Relaxed structures: Al5PAsSb3

Films of Al5PAsSb3 were cut with (010) or (100) faces. Each has the bulk's composition, and bare surfaces. Indices refer to the conventional cell of the ordered crystal (Imm2). On the tetragonal axes of the simpler crystal in which P and As aren't told apart, (010) is of the type {100} and (100) is of the type {100}. The in-plane lattice was held at the bulk's, and all atoms relaxed.

Al5PAsSb3 (Imm2), relaxed in HSE06:
{"group": "Imm2", "cell": {"a": 4.199, "b": 4.2, "c": 29.555}, "sites": [["Al", "2b", 0, 0.5, 0.1968], ["Al", "2b", 0, 0.5, 0.4122], ["Al", "2b", 0, 0.5, 0.5891], ["Al", "2b", 0, 0.5, 0.8046], ["Al", "2b", 0, 0.5, 0.9973], ["As", "2a", 0, 0, 0.043], ["P", "2a", 0, 0, 0.4549], ["Sb", "2a", 0, 0, 0.2507], ["Sb", "2a", 0, 0, 0.643], ["Sb", "2a", 0, 0, 0.8584]]}

The (010) surface of Al5PAsSb3 (Imm2), 8.4 Å film, relaxed in HSE06:
40
Lattice="4.1985 0 0 0 29.555 0 0 0 19.2944" pbc="T T F"
Sb 0 7.339 5.973
Sb 0 19.002 6.17
Sb 0 25.397 6.249
As 0 1.128 6.432
P 0 13.543 6.437
Al 2.099 8.633 6.842
Al 2.099 2.288 7.013
Al 2.099 14.528 7.044
Al 2.099 20.288 7.052
Al 2.099 26.594 7.261
Al 0 6.046 8.318
Al 0 12.262 8.406
Sb 2.099 4.434 8.538
Sb 2.099 10.644 8.538
Al 0 17.698 8.507
Al 0 23.945 8.492
Al 0 0.03 8.628
As 2.099 16.325 8.669
Sb 2.099 22.327 8.722
P 2.099 28.322 8.84
P 0 13.545 10.455
As 0 1.548 10.625
Sb 0 7.55 10.573
Al 2.099 14.808 10.666
Al 2.099 2.921 10.788
Al 2.099 9.168 10.802
Sb 0 19.211 10.757
Sb 0 25.421 10.757
Al 2.099 27.039 10.889
Al 2.099 20.823 10.976
Al 0 11.816 12.033
Al 0 5.51 12.243
Al 0 17.066 12.281
Al 0 29.305 12.25
Al 0 23.41 12.452
As 2.099 15.905 12.862
P 2.099 28.321 12.858
Sb 2.099 10.619 13.045
Sb 2.099 4.224 13.125
Sb 2.099 22.116 13.321

The (010) surface of Al5PAsSb3 (Imm2), 8.4 Å film, relaxed in PBEsol:
40
Lattice="4.195 0 0 0 29.45 0 0 0 19.2944" pbc="T T F"
Sb 0 7.332 5.969
Sb 0 18.895 6.183
Sb 0 25.3 6.207
As 0 1.125 6.396
P 0 13.49 6.447
Al 2.098 8.601 6.891
Al 2.098 2.274 7.023
Al 2.098 14.465 7.093
Al 2.098 20.171 7.098
Al 2.098 26.475 7.261
Al 0 6.053 8.315
Al 0 12.238 8.434
Sb 2.098 4.438 8.526
Al 0 17.636 8.537
Al 0 23.872 8.458
Al 0 0.033 8.591
Sb 2.098 10.62 8.578
As 2.098 16.27 8.711
Sb 2.098 22.255 8.716
P 2.098 28.233 8.811
P 0 13.508 10.483
As 0 1.545 10.583
Sb 0 7.53 10.579
Al 2.098 14.758 10.703
Sb 0 25.345 10.716
Al 2.098 2.911 10.757
Al 2.098 9.147 10.836
Sb 0 19.163 10.769
Al 2.098 26.963 10.86
Al 2.098 20.778 10.979
Al 0 11.75 12.033
Al 0 5.446 12.196
Al 0 29.19 12.202
Al 0 16.999 12.271
Al 0 23.326 12.403
P 2.098 28.215 12.847
As 2.098 15.85 12.898
Sb 2.098 4.17 13.111
Sb 2.098 10.575 13.088
Sb 2.098 22.057 13.325

The (010) surface of Al5PAsSb3 (Imm2), 8.4 Å film, relaxed in r2SCAN:
40
Lattice="4.2023 0 0 0 29.5775 0 0 0 19.2944" pbc="T T F"
Sb 0 7.347 5.976
Sb 0 18.999 6.178
Sb 0 25.414 6.241
As 0 1.13 6.428
P 0 13.563 6.447
Al 2.101 8.648 6.828
Al 2.101 2.291 6.987
Al 2.101 14.547 7.042
Al 2.101 20.299 7.036
Al 2.101 26.622 7.236
Al 0 6.052 8.324
Al 0 12.275 8.413
Sb 2.101 4.434 8.519
Sb 2.101 10.653 8.531
Al 0 17.703 8.523
Al 0 23.965 8.491
Al 0 0.029 8.619
As 2.101 16.333 8.676
Sb 2.101 22.341 8.705
P 2.101 28.342 8.824
P 0 13.553 10.47
As 0 1.544 10.618
Sb 0 7.552 10.589
Al 2.101 14.817 10.675
Al 2.101 2.914 10.771
Al 2.101 9.176 10.803
Sb 0 19.223 10.775
Sb 0 25.442 10.763
Al 2.101 27.064 10.881
Al 2.101 20.84 10.97
Al 0 11.834 12.059
Al 0 5.51 12.258
Al 0 17.08 12.307
Al 0 29.336 12.253
Al 0 23.437 12.466
P 2.101 28.352 12.848
As 2.101 15.919 12.867
Sb 2.101 4.211 13.116
Sb 2.101 10.625 13.054
Sb 2.101 22.135 13.319

The (100) surface of Al5PAsSb3 (Imm2), 8.4 Å film, relaxed in HSE06:
40
Lattice="29.555 0 0 0 4.1996 0 0 0 19.2926" pbc="T T F"
Sb 22.124 0 5.874
Sb 4.372 0 6.216
Sb 10.679 0 6.372
As 15.848 0 6.436
P 28.338 0 6.378
Al 20.862 2.1 6.793
Al 27.276 2.1 6.833
Al 3.105 2.1 7.133
Al 9.37 2.1 7.216
Al 14.83 2.1 7.251
Al 23.507 0 8.166
Sb 25.121 2.1 8.335
Al 17.268 0 8.439
Al 5.68 0 8.548
Al 29.428 0 8.457
Sb 18.892 2.1 8.539
Al 11.918 0 8.744
As 1.234 2.1 8.682
Sb 7.289 2.1 8.833
P 13.188 2.1 8.914
P 27.966 0 10.378
Sb 22.066 0 10.46
Al 26.695 2.1 10.548
As 16.011 0 10.611
Al 20.458 2.1 10.745
Sb 4.114 0 10.754
Al 14.65 2.1 10.836
Al 2.49 2.1 10.854
Sb 10.344 0 10.958
Al 8.729 2.1 11.127
Al 0.053 0 12.042
Al 24.147 0 12.077
Al 17.882 0 12.16
Al 6.085 0 12.5
Al 12.498 0 12.459
As 1.07 2.1 12.856
P 13.561 2.1 12.915
Sb 25.457 2.1 12.921
Sb 19.149 2.1 13.076
Sb 7.346 2.1 13.418

The (100) surface of Al5PAsSb3 (Imm2), 8.4 Å film, relaxed in PBEsol:
40
Lattice="29.45 0 0 0 4.1962 0 0 0 19.2926" pbc="T T F"
Sb 22.03 0 5.855
Sb 4.376 0 6.197
P 28.252 0 6.342
Sb 10.672 0 6.396
As 15.774 0 6.434
Al 20.795 2.098 6.826
Al 27.196 2.098 6.84
Al 3.125 2.098 7.154
Al 9.371 2.098 7.275
Al 14.773 2.098 7.288
Al 23.401 0 8.147
Sb 25.017 2.098 8.31
Al 17.18 0 8.444
Al 29.325 0 8.428
Al 5.648 0 8.542
Sb 18.805 2.098 8.553
As 1.225 2.098 8.669
Al 11.873 0 8.782
Sb 7.255 2.098 8.849
P 13.133 2.098 8.957
P 27.858 0 10.336
Sb 21.98 0 10.443
Al 26.598 2.098 10.51
As 15.95 0 10.624
Sb 4.08 0 10.74
Al 2.455 2.098 10.848
Al 20.373 2.098 10.75
Al 14.6 2.098 10.864
Sb 10.292 0 10.982
Al 8.676 2.098 11.146
Al 0.048 0 12.005
Al 24.096 0 12.017
Al 17.85 0 12.139
Al 6.07 0 12.466
Al 12.471 0 12.452
As 1.049 2.098 12.858
Sb 25.397 2.098 12.896
P 13.527 2.098 12.95
Sb 19.101 2.098 13.095
Sb 7.304 2.098 13.437

The (100) surface of Al5PAsSb3 (Imm2), 8.4 Å film, relaxed in r2SCAN:
40
Lattice="29.5775 0 0 0 4.2035 0 0 0 19.2926" pbc="T T F"
Sb 22.135 0 5.869
Sb 4.381 0 6.215
Sb 10.698 0 6.386
As 15.849 0 6.449
P 28.365 0 6.368
Al 20.866 2.102 6.773
Al 27.301 2.102 6.806
Al 3.104 2.102 7.113
Al 9.377 2.102 7.207
Al 14.83 2.102 7.246
Al 23.524 0 8.162
Sb 25.144 2.102 8.307
Al 17.274 0 8.446
Al 29.459 0 8.446
Sb 18.902 2.102 8.527
Al 5.683 0 8.555
As 1.24 2.102 8.666
Al 11.932 0 8.767
Sb 7.297 2.102 8.827
P 13.204 2.102 8.926
P 27.993 0 10.367
Sb 22.086 0 10.466
Al 26.721 2.102 10.526
As 16.029 0 10.627
Al 20.472 2.102 10.737
Sb 4.113 0 10.766
Al 2.485 2.102 10.847
Al 14.67 2.102 10.847
Sb 10.355 0 10.985
Al 8.735 2.102 11.131
Al 0.041 0 12.046
Al 24.165 0 12.086
Al 17.893 0 12.179
Al 6.077 0 12.52
Al 12.513 0 12.487
As 1.06 2.102 12.844
P 13.576 2.102 12.925
Sb 25.487 2.102 12.906
Sb 19.17 2.102 13.077
Sb 7.346 2.102 13.423
